Relaxed structures: CuAg6Sb2

In CuAg6Sb2, every Sb atom was replaced by Sn or Bi. Each began in the structure of CuAg6Sb2, and the atoms and the lattice relaxed within its symmetry.

CuAg6Sb2 (P-62m), unstable to distortion according to a learned potential, relaxed in PBEsol (VASP):
{"group": "P-62m", "cell": {"a": 7.073, "c": 3.919}, "sites": [["Ag", "3f", 0, 0.6196, 0], ["Ag", "3g", 0, 0.2375, 0.5], ["Cu", "1a", 0, 0, 0], ["Sb", "2d", "1/3", "2/3", 0.5]]}

CuAg6Sb2 (P-62m), unstable to distortion according to a learned potential, relaxed in SG4 (VASP):
{"group": "P-62m", "cell": {"a": 7.073, "c": 3.904}, "sites": [["Ag", "3f", 0, 0.6171, 0], ["Ag", "3g", 0, 0.2384, 0.5], ["Cu", "1a", 0, 0, 0], ["Sb", "2d", "1/3", "2/3", 0.5]]}

CuAg6Sn2 (P-62m), relaxed in PBEsol (VASP):
{"group": "P-62m", "cell": {"a": 7.873, "c": 2.984}, "sites": [["Ag", "3f", 0, 0.6539, 0], ["Ag", "3g", 0, 0.2824, 0.5], ["Cu", "1a", 0, 0, 0], ["Sn", "2d", "1/3", "2/3", 0.5]]}

CuAg6Sn2 (P-62m), relaxed in SG4 (VASP):
{"group": "P-62m", "cell": {"a": 7.871, "c": 2.98}, "sites": [["Ag", "3f", 0, 0.6526, 0], ["Ag", "3g", 0, 0.2835, 0.5], ["Cu", "1a", 0, 0, 0], ["Sn", "2d", "1/3", "2/3", 0.5]]}

CuAg6Bi2 (P-62m), unstable to distortion according to a learned potential, relaxed in PBEsol (VASP):
{"group": "P-62m", "cell": {"a": 7.964, "c": 3.189}, "sites": [["Ag", "3f", 0, 0.6643, 0], ["Ag", "3g", 0, 0.2629, 0.5], ["Bi", "2d", "1/3", "2/3", 0.5], ["Cu", "1a", 0, 0, 0]]}

CuAg6Bi2 (P-62m), unstable to distortion according to a learned potential, relaxed in SG4 (VASP):
{"group": "P-62m", "cell": {"a": 7.966, "c": 3.178}, "sites": [["Ag", "3f", 0, 0.6629, 0], ["Ag", "3g", 0, 0.2645, 0.5], ["Bi", "2d", "1/3", "2/3", 0.5], ["Cu", "1a", 0, 0, 0]]}

CuAg6Bi2 (P-62m), held on the lattice of CuAg6Sb2, relaxed in r2SCAN (VASP):
{"group": "P-62m", "cell": {"a": 7.156, "c": 3.992}, "sites": [["Ag", "3f", 0, 0.6328, 0], ["Ag", "3g", 0, 0.2295, 0.5], ["Bi", "2d", "1/3", "2/3", 0.5], ["Cu", "1a", 0, 0, 0]]}

CuAg6Bi2 (P-62m), held on the lattice of CuAg6Sb2, relaxed in PBEsol (VASP):
{"group": "P-62m", "cell": {"a": 7.075, "c": 3.917}, "sites": [["Ag", "3f", 0, 0.6313, 0], ["Ag", "3g", 0, 0.2312, 0.5], ["Bi", "2d", "1/3", "2/3", 0.5], ["Cu", "1a", 0, 0, 0]]}

CuAg6Bi2 (P-62m), held on the lattice of CuAg6Sb2, relaxed in SG4 (VASP):
{"group": "P-62m", "cell": {"a": 7.073, "c": 3.904}, "sites": [["Ag", "3f", 0, 0.6295, 0], ["Ag", "3g", 0, 0.2319, 0.5], ["Bi", "2d", "1/3", "2/3", 0.5], ["Cu", "1a", 0, 0, 0]]}
